Relaxed structures: AgInAu2Sn2

In AgInAu2Sn2, every Ag atom was replaced by Cu or Pd. Each began in the structure of AgInAu2Sn2, and the atoms and the lattice relaxed within its symmetry.

AgInAu2Sn2 (R3m), relaxed in PBEsol:
{"group": "R3m", "cell": {"a": 4.584, "c": 22.544}, "sites": [["Ag", "3a", 0, 0, 0.8764], ["Au", "3a", 0, 0, 0.0023], ["Au", "3a", 0, 0, 0.4971], ["In", "3a", 0, 0, 0.374], ["Sn", "3a", 0, 0, 0.1313], ["Sn", "3a", 0, 0, 0.6189]]}

AgInAu2Sn2 (R3m), relaxed in HSE06:
{"group": "R3m", "cell": {"a": 4.626, "c": 22.693}, "sites": [["Ag", "3a", 0, 0, 0.8762], ["Au", "3a", 0, 0, 0.0029], ["Au", "3a", 0, 0, 0.4967], ["In", "3a", 0, 0, 0.3733], ["Sn", "3a", 0, 0, 0.1314], ["Sn", "3a", 0, 0, 0.6196]]}

AgInAu2Sn2 (R3m), relaxed in HSEsol:
{"group": "R3m", "cell": {"a": 4.568, "c": 22.397}, "sites": [["Ag", "3a", 0, 0, 0.8762], ["Au", "3a", 0, 0, 0.0027], ["Au", "3a", 0, 0, 0.4968], ["In", "3a", 0, 0, 0.3734], ["Sn", "3a", 0, 0, 0.1314], ["Sn", "3a", 0, 0, 0.6195]]}

CuInAu2Sn2 (R3m), relaxed in PBEsol:
{"group": "R3m", "cell": {"a": 4.51, "c": 22.306}, "sites": [["Au", "3a", 0, 0, 0.0021], ["Au", "3a", 0, 0, 0.4999], ["Cu", "3a", 0, 0, 0.1256], ["In", "3a", 0, 0, 0.6245], ["Sn", "3a", 0, 0, 0.3812], ["Sn", "3a", 0, 0, 0.8667]]}

CuInAu2Sn2 (R3m), relaxed in HSE06:
{"group": "R3m", "cell": {"a": 4.546, "c": 22.435}, "sites": [["Au", "3a", 0, 0, 0.0011], ["Au", "3a", 0, 0, 0.5004], ["Cu", "3a", 0, 0, 0.1257], ["In", "3a", 0, 0, 0.6251], ["Sn", "3a", 0, 0, 0.3809], ["Sn", "3a", 0, 0, 0.8668]]}

CuInAu2Sn2 (R3m), relaxed in HSEsol:
{"group": "R3m", "cell": {"a": 4.496, "c": 22.12}, "sites": [["Au", "3a", 0, 0, 0.4995], ["Au", "3a", 0, 0, 0.9989], ["Cu", "3a", 0, 0, 0.8743], ["In", "3a", 0, 0, 0.3749], ["Sn", "3a", 0, 0, 0.1332], ["Sn", "3a", 0, 0, 0.6192]]}

PdInAu2Sn2 (R3m), unstable to distortion according to a learned potential, relaxed in PBEsol:
{"group": "R3m", "cell": {"a": 4.481, "c": 22.897}, "sites": [["Au", "3a", 0, 0, 0.5044], ["Au", "3a", 0, 0, 0.9978], ["In", "3a", 0, 0, 0.6254], ["Pd", "3a", 0, 0, 0.1196], ["Sn", "3a", 0, 0, 0.3866], ["Sn", "3a", 0, 0, 0.8662]]}

PdInAu2Sn2 (R3m), unstable to distortion according to a learned potential, relaxed in HSE06:
{"group": "R3m", "cell": {"a": 4.533, "c": 22.8}, "sites": [["Au", "3a", 0, 0, 0.0029], ["Au", "3a", 0, 0, 0.495], ["In", "3a", 0, 0, 0.374], ["Pd", "3a", 0, 0, 0.8793], ["Sn", "3a", 0, 0, 0.1351], ["Sn", "3a", 0, 0, 0.6137]]}

PdInAu2Sn2 (R3m), unstable to distortion according to a learned potential, relaxed in HSEsol:
{"group": "R3m", "cell": {"a": 4.483, "c": 22.503}, "sites": [["Au", "3a", 0, 0, 0.0028], ["Au", "3a", 0, 0, 0.4952], ["In", "3a", 0, 0, 0.3739], ["Pd", "3a", 0, 0, 0.879], ["Sn", "3a", 0, 0, 0.1349], ["Sn", "3a", 0, 0, 0.6142]]}

CuInAu2Sn2 (R3m), held on the lattice of AgInAu2Sn2, relaxed in r2SCAN:
{"group": "R3m", "cell": {"a": 4.616, "c": 22.694}, "sites": [["Au", "3a", 0, 0, 0.0025], ["Au", "3a", 0, 0, 0.4997], ["Cu", "3a", 0, 0, 0.1267], ["In", "3a", 0, 0, 0.6248], ["Sn", "3a", 0, 0, 0.3809], ["Sn", "3a", 0, 0, 0.8655]]}

CuInAu2Sn2 (R3m), held on the lattice of AgInAu2Sn2, relaxed in PBEsol:
{"group": "R3m", "cell": {"a": 4.584, "c": 22.543}, "sites": [["Au", "3a", 0, 0, 0.0025], ["Au", "3a", 0, 0, 0.4998], ["Cu", "3a", 0, 0, 0.1262], ["In", "3a", 0, 0, 0.6248], ["Sn", "3a", 0, 0, 0.381], ["Sn", "3a", 0, 0, 0.8656]]}

CuInAu2Sn2 (R3m), held on the lattice of AgInAu2Sn2, relaxed in HSE06:
{"group": "R3m", "cell": {"a": 4.626, "c": 22.701}, "sites": [["Au", "3a", 0, 0, 0.0011], ["Au", "3a", 0, 0, 0.5004], ["Cu", "3a", 0, 0, 0.1265], ["In", "3a", 0, 0, 0.6254], ["Sn", "3a", 0, 0, 0.3808], ["Sn", "3a", 0, 0, 0.8658]]}

CuInAu2Sn2 (R3m), held on the lattice of AgInAu2Sn2, relaxed in HSEsol:
{"group": "R3m", "cell": {"a": 4.568, "c": 22.396}, "sites": [["Au", "3a", 0, 0, 0.4996], ["Au", "3a", 0, 0, 0.9989], ["Cu", "3a", 0, 0, 0.8737], ["In", "3a", 0, 0, 0.3746], ["Sn", "3a", 0, 0, 0.1339], ["Sn", "3a", 0, 0, 0.6193]]}
